Relaxed structures: Ce2SnPbO6

Biaxial strain was applied to Ce2SnPbO6 in the (0001) plane. Positive strain is tensile. The atoms and the rest of the lattice relaxed, so that the only stress is the imposed one.

Ce2SnPbO6 (R3), +1% biaxial strain in the (0001) plane, relaxed in PBEsol (VASP):
{"group": "R3", "cell": {"a": 6.235, "c": 14.598}, "sites": [["Ce", "3a", 0, 0, 0.3589], ["Ce", "3a", 0, 0, 0.8615], ["O", "9b", 0.1145, 0.7362, 0.4144], ["O", "9b", 0.1166, 0.3672, 0.9201], ["Pb", "3a", 0, 0, 0.1334], ["Sn", "3a", 0, 0, 0.6426]]}

Ce2SnPbO6 (R3), +2% biaxial strain in the (0001) plane, relaxed in PBEsol (VASP):
{"group": "R3", "cell": {"a": 6.297, "c": 14.512}, "sites": [["Ce", "3a", 0, 0, 0.3595], ["Ce", "3a", 0, 0, 0.8621], ["O", "9b", 0.1221, 0.7435, 0.4141], ["O", "9b", 0.1247, 0.3682, 0.9194], ["Pb", "3a", 0, 0, 0.1345], ["Sn", "3a", 0, 0, 0.6434]]}

Ce2SnPbO6 (R3), +3% biaxial strain in the (0001) plane, relaxed in PBEsol (VASP):
{"group": "R3", "cell": {"a": 6.359, "c": 14.581}, "sites": [["Ce", "3a", 0, 0, 0.3593], ["Ce", "3a", 0, 0, 0.8619], ["O", "9b", 0.1381, 0.7606, 0.4137], ["O", "9b", 0.1404, 0.3685, 0.9183], ["Pb", "3a", 0, 0, 0.1372], ["Sn", "3a", 0, 0, 0.6455]]}

Ce2SnPbO6 (R3), +3% biaxial strain in the (0001) plane, other dimensions held, relaxed in PBEsol (VASP):
{"group": "R3", "cell": {"a": 6.359, "c": 14.724}, "sites": [["Ce", "3a", 0, 0, 0.3584], ["Ce", "3a", 0, 0, 0.8613], ["O", "9b", 0.1442, 0.768, 0.4137], ["O", "9b", 0.1466, 0.3679, 0.9179], ["Pb", "3a", 0, 0, 0.1385], ["Sn", "3a", 0, 0, 0.6469]]}
